Relaxed structures: Ca2AlO4

In Ca2AlO4, every O atom was replaced by C or N. Each began in the structure of Ca2AlO4, and the atoms and the lattice relaxed within its symmetry.

Ca2AlO4 (I4/mmm), relaxed in r2SCAN+D3(BJ) (our DFT code):
{"group": "I4/mmm", "cell": {"a": 3.662, "c": 11.791}, "sites": [["Al", "2a", 0, 0, 0], ["Ca", "4e", 0, 0, 0.3557], ["O", "4c", 0, 0.5, 0], ["O", "4e", 0, 0, 0.1635]]}

Ca2AlO4 (I4/mmm), relaxed in rMS-RPBEl (VASP):
{"group": "I4/mmm", "cell": {"a": 3.737, "c": 11.988}, "sites": [["Al", "2a", 0, 0, 0], ["Ca", "4e", 0, 0, 0.3562], ["O", "4c", 0, 0.5, 0], ["O", "4e", 0, 0, 0.1622]]}

Ca2AlO4 (I4/mmm), relaxed in LDA (SIESTA):
{"group": "I4/mmm", "cell": {"a": 3.633, "c": 11.667}, "sites": [["Al", "2a", 0, 0, 0], ["Ca", "4e", 0, 0, 0.3556], ["O", "4c", 0, 0.5, 0], ["O", "4e", 0, 0, 0.1642]]}

Ca2AlC4 (I4/mmm), unstable to distortion according to a learned potential, relaxed in PBEsol (our DFT code):
{"group": "I4/mmm", "cell": {"a": 3.932, "c": 12.516}, "sites": [["Al", "2a", 0, 0, 0], ["C", "4c", 0, 0.5, 0], ["C", "4e", 0, 0, 0.1586], ["Ca", "4e", 0, 0, 0.3575]]}

Ca2AlC4 (I4/mmm), unstable to distortion according to a learned potential, relaxed in r2SCAN+D3(BJ) (our DFT code):
{"group": "I4/mmm", "cell": {"a": 3.943, "c": 12.583}, "sites": [["Al", "2a", 0, 0, 0], ["C", "4c", 0, 0.5, 0], ["C", "4e", 0, 0, 0.1574], ["Ca", "4e", 0, 0, 0.3569]]}

Ca2AlC4 (I4/mmm), unstable to distortion according to a learned potential, relaxed in rMS-RPBEl (VASP):
{"group": "I4/mmm", "cell": {"a": 4.009, "c": 12.84}, "sites": [["Al", "2a", 0, 0, 0], ["C", "4c", 0, 0.5, 0], ["C", "4e", 0, 0, 0.1555], ["Ca", "4e", 0, 0, 0.3566]]}

Ca2AlC4 (I4/mmm), unstable to distortion according to a learned potential, relaxed in LDA (SIESTA):
{"group": "I4/mmm", "cell": {"a": 3.901, "c": 12.409}, "sites": [["Al", "2a", 0, 0, 0], ["C", "4c", 0, 0.5, 0], ["C", "4e", 0, 0, 0.1599], ["Ca", "4e", 0, 0, 0.3576]]}

Ca2AlN4 (I4/mmm), unstable to distortion according to a learned potential, relaxed in PBEsol (our DFT code):
{"group": "I4/mmm", "cell": {"a": 3.771, "c": 12.085}, "sites": [["Al", "2a", 0, 0, 0], ["Ca", "4e", 0, 0, 0.357], ["N", "4c", 0, 0.5, 0], ["N", "4e", 0, 0, 0.1612]]}

Ca2AlN4 (I4/mmm), unstable to distortion according to a learned potential, relaxed in r2SCAN+D3(BJ) (our DFT code):
{"group": "I4/mmm", "cell": {"a": 3.769, "c": 12.134}, "sites": [["Al", "2a", 0, 0, 0], ["Ca", "4e", 0, 0, 0.3565], ["N", "4c", 0, 0.5, 0], ["N", "4e", 0, 0, 0.1602]]}

Ca2AlN4 (I4/mmm), unstable to distortion according to a learned potential, relaxed in rMS-RPBEl (VASP):
{"group": "I4/mmm", "cell": {"a": 3.839, "c": 12.349}, "sites": [["Al", "2a", 0, 0, 0], ["Ca", "4e", 0, 0, 0.3564], ["N", "4c", 0, 0.5, 0], ["N", "4e", 0, 0, 0.158]]}

Ca2AlN4 (I4/mmm), unstable to distortion according to a learned potential, relaxed in LDA (SIESTA):
{"group": "I4/mmm", "cell": {"a": 3.734, "c": 11.991}, "sites": [["Al", "2a", 0, 0, 0], ["Ca", "4e", 0, 0, 0.3567], ["N", "4c", 0, 0.5, 0], ["N", "4e", 0, 0, 0.162]]}

Ca2AlN4 (I4/mmm), held on the lattice of Ca2AlO4, relaxed in r2SCAN (our DFT code):
{"group": "I4/mmm", "cell": {"a": 3.68, "c": 11.821}, "sites": [["Al", "2a", 0, 0, 0], ["Ca", "4e", 0, 0, 0.3564], ["N", "4c", 0, 0.5, 0], ["N", "4e", 0, 0, 0.1622]]}

Ca2AlN4 (I4/mmm), held on the lattice of Ca2AlO4, relaxed in PBEsol (our DFT code):
{"group": "I4/mmm", "cell": {"a": 3.678, "c": 11.751}, "sites": [["Al", "2a", 0, 0, 0], ["Ca", "4e", 0, 0, 0.3571], ["N", "4c", 0, 0.5, 0], ["N", "4e", 0, 0, 0.1633]]}

Ca2AlN4 (I4/mmm), held on the lattice of Ca2AlO4, relaxed in r2SCAN+D3(BJ) (our DFT code):
{"group": "I4/mmm", "cell": {"a": 3.663, "c": 11.79}, "sites": [["Al", "2a", 0, 0, 0], ["Ca", "4e", 0, 0, 0.3563], ["N", "4c", 0, 0.5, 0], ["N", "4e", 0, 0, 0.1624]]}

Ca2AlN4 (I4/mmm), held on the lattice of Ca2AlO4, relaxed in rMS-RPBEl (VASP):
{"group": "I4/mmm", "cell": {"a": 3.737, "c": 11.989}, "sites": [["Al", "2a", 0, 0, 0], ["Ca", "4e", 0, 0, 0.3563], ["N", "4c", 0, 0.5, 0], ["N", "4e", 0, 0, 0.1606]]}

Ca2AlN4 (I4/mmm), held on the lattice of Ca2AlO4, relaxed in LDA (SIESTA):
{"group": "I4/mmm", "cell": {"a": 3.633, "c": 11.668}, "sites": [["Al", "2a", 0, 0, 0], ["Ca", "4e", 0, 0, 0.3567], ["N", "4c", 0, 0.5, 0], ["N", "4e", 0, 0, 0.1639]]}
